Tetragonal Ba2IrRhNb2F2 from first principles

Ba2IrRhNb2F2 was built from BaRhSbF (P4/nmm) by replacing 50% of the Rh by Ir in an ordered pattern, then replacing Sb by Nb.

The geometry is from r2SCAN (VASP, 520 eV cutoff) under symmetry constraints. Values from PBEsol (GPAW) and the machine-learned potential PET-MAD-S 1.6 follow a separate relaxation.

Computing times, on virtual CPUs of a shared Intel Xeon server
Method | k-points | One run
r2SCAN (VASP) | 9×9×4 | not given
PBEsol (GPAW) | 9×9×4 | 2 min on 4 CPUs
PET-MAD-S 1.6 | n/a | under 1 s on 1 CPU
PBEsol+DMFT (w2dynamics) | 8×8×4 | not given
One run is the wall time to compute the 8-atom cell from scratch, at fixed geometry with those k-points, plus any analysis of its bands, orbitals and charges, which differs between methods. DMFT's k-points and times are for primitive cells, which can have fewer atoms, and one run covers its bands and all the iterations of its loop.

The cell's proportions changed by 26% as it relaxed. A machine-learned potential finds that this structure, once disturbed, distorts and gains at least 142 meV per atom. The density of states is a broadened average over interpolated bands, and can be 20% or more from the value at the Fermi level itself.

The crystal is tetragonal (P-4m2). Its primitive cell in JSON:
{"lattice_angstrom": [[0.0, -4.8499, 0.0], [4.8499, 0.0, 0.0], [0.0, 0.0, 8.5276]], "species": ["F", "F", "Ir", "Rh", "Nb", "Nb", "Ba", "Ba"], "fractional": [[0.0, 0.0, 0.5], [0.5, 0.5, 0.5], [0.0, 0.0, 0.0], [0.5, 0.5, 0.0], [0.0, 0.5, 0.9395], [0.5, 0.0, 0.0605], [0.0, 0.5, 0.3544], [0.5, 0.0, 0.6456]]}

Property | Method and value
Formation energy (eV/atom) | r2SCAN gives −1.328, PBEsol gives −1.094, PET-MAD-S 1.6 gives −1.380
Volume per atom (Å³) | r2SCAN gives 25.07, PBEsol gives 24.41, PET-MAD-S 1.6 gives 24.54
Density of states at E_F (states/eV per atom) | r2SCAN gives 0.91, PBEsol gives 0.93

It has no band gap in r2SCAN, and the states at the Fermi level are mainly Nb d. Dynamical mean-field theory (PBEsol+DMFT in w2dynamics; U = 3.1 eV and J = 0.48 eV on Nb d; U = 4.5 eV and J = 0.67 eV on Rh d; a static U of 12 eV on F p) describes the paramagnet at 600 K. Such results depend on U and J, and some true Mott insulators stay metals. The paramagnet is a metal whose quasiparticles are damped, so its mass enhancement is rough. It has a mass enhancement of 1.5 and no large unscreened d moment.

At 0 K, PET-MAD-S 1.6 finds it unstable, with imaginary vibration at the zone centre (down to 124i cm⁻¹).